Relaxed structures: Ag3IBr2

One point defect at a time was put into Ag3IBr2: I vacancy; Ag vacancy (next to 6 Br); Ag interstitial. The perfect cell has 24 atoms. Its lattice was held, and the atoms relaxed.

A neutral I vacancy in Ag3IBr2 (P-3m1), 24-atom cell, relaxed in PBE:
{"group": "P321", "cell": {"a": 8.45, "c": 10.223}, "sites": [["Ag", "1a", 0, 0, 0], ["Ag", "2d", "1/3", "2/3", 0.6743], ["Ag", "3e", 0, 0.4886, 0], ["Ag", "6g", 0.1702, 0.8278, 0.3113], ["Br", "2d", "1/3", "2/3", 0.1367], ["Br", "6g", 0.1425, 0.8168, 0.83], ["I", "3f", 0, 0.4469, 0.5]]}

A neutral Ag vacancy (next to 6 Br) in Ag3IBr2 (P-3m1), 24-atom cell, spin-polarized, relaxed in PBE:
{"group": "P-3m1", "cell": {"a": 8.45, "c": 10.223}, "sites": [["Ag", "2d", "1/3", "2/3", 0.1782], ["Ag", "3f", 0, 0.5, 0.5], ["Ag", "6i", 0.164, 0.3279, 0.8179], ["Br", "2d", "1/3", "2/3", 0.6619], ["Br", "6i", 0.1715, 0.3429, 0.3355], ["I", "1a", 0, 0, 0], ["I", "3e", 0, 0.5, 0]]}

A neutral Ag interstitial in Ag3IBr2 (P-3m1), 24-atom cell, relaxed in PBE:
{"group": "P3m1", "cell": {"a": 8.45, "c": 10.223}, "sites": [["Ag", "1a", 0, 0, 0.1027], ["Ag", "1a", 0, 0, 0.812], ["Ag", "1b", "1/3", "2/3", 0.5021], ["Ag", "1c", "2/3", "1/3", 0.1844], ["Ag", "3d", 0.1857, 0.3713, 0.1817], ["Ag", "3d", 0.3349, 0.1674, 0.504], ["Ag", "3d", 0.5004, 0.0008, 0.8122], ["Br", "1a", 0, 0, 0.3692], ["Br", "1c", "2/3", "1/3", 0.649], ["Br", "3d", 0.1682, 0.3365, 0.6619], ["Br", "3d", 0.5009, 0.0018, 0.3421], ["I", "1b", "1/3", "2/3", 0.9898], ["I", "3d", 0.3539, 0.177, 0.9906]]}
